Crystal record: K2InNiP2 (Cmce)

The starting structure is that of K2LiInAs2 (Cmce), with Li replaced by Ni, and As replaced by P.

Method
VASP relaxed the atoms and the lattice in PBE, with PBE PAW potentials (P, K_sv, Ni_pv, In_d), a 520 eV cutoff, Gaussian smearing of 0.1 eV and 3×3×5 k-points along the computed cell's own vectors. The spins are collinear and spin–orbit coupling is left out, so no moment has an orbital part. An atom's moment is the part within a sphere round it, so the atoms' moments needn't add up to the cell's. In a test, a search of spin orders like the one below ended with antiparallel spins for three in four known antiferromagnets, and with parallel ones for seven in eight ferromagnets.

Computing times, on virtual CPUs of a shared Intel Xeon server
Method | k-points | Work | Runs | Total CPU time
PBE (VASP) | 3×3×5 | 1 cell of 24 atoms, relaxed | 5 | 3.8 h
A total includes any relaxation, mostly from another method's geometry, and further runs for band edges, spin states, other properties or references, whose cells and meshes can differ.

A machine-learned potential finds that the relaxed structure, once disturbed, distorts and gains about 54 meV per atom or more. The PBE formation energy is against the pure elements, each relaxed by the same method, and has no fitted corrections. In a test on known compounds, such values lay typically 0.05 eV per atom from measured enthalpies, and over 0.18 in one case of ten. It doesn't show whether the crystal is stable against other compounds.

Structure
The crystal is orthorhombic (Cmce). Its 24-atom cell in extended XYZ format, in Å:
24
Lattice="5.9901 -8.4477 0 5.9901 8.4477 0 0 0 5.7437" pbc="T T T"
P 2.995 -1.613 4.308
P 2.995 1.613 1.436
P 8.985 1.613 1.436
P 8.985 -1.613 4.308
P 5.99 -7.064 4.039
P 5.99 -1.384 1.167
P 5.99 7.064 1.705
P 5.99 1.384 4.577
K 8.985 2.908 4.308
K 8.985 -2.908 1.436
K 2.995 -2.908 1.436
K 2.995 2.908 4.308
K 5.99 -2.854 4.183
K 5.99 -5.593 1.311
K 5.99 2.854 1.561
K 5.99 5.593 4.433
Ni 7.4 0 0
Ni 10.57 0 2.872
Ni 4.58 0 0
Ni 1.41 0 2.872
In 10.378 0 0
In 7.593 0 2.872
In 1.602 0 0
In 4.388 0 2.872

Spin moments in μB, in the same order of atoms:
PBE: 0.00 0.00 0.00 0.00 0.00 0.00 0.00 0.00 0.00 0.00 0.00 0.00 0.00 0.00 0.00 0.00 0.00 0.00 0.00 0.00 0.00 0.00 0.00 0.00

Results
Net spin moment of the 24-atom cell: PBE gives 0.00 μB
Formation energy: PBE gives −0.260 eV/atom
Volume: PBE gives 24.22 Å³ per atom

In PBE the state given has no atom with a moment of 0.1 μB or more, and no gap or one of under 0.1 eV. Its spins started with sizes of 1.5 μB on Ni. The crystal was first relaxed from a start with parallel spins, and two other patterns of signs were then tried at that geometry. The first state is the one given. The nearest other had no atom with a moment of 0.1 μB or more, with a net moment of 0.00 μB for this cell, and lay within 1 meV per atom of Ni of it, above or below. So small a difference leaves the true order open. The relaxation kept the symmetry of the atoms and their starting spins. Any distortions of under 0.02 Å were then averaged out.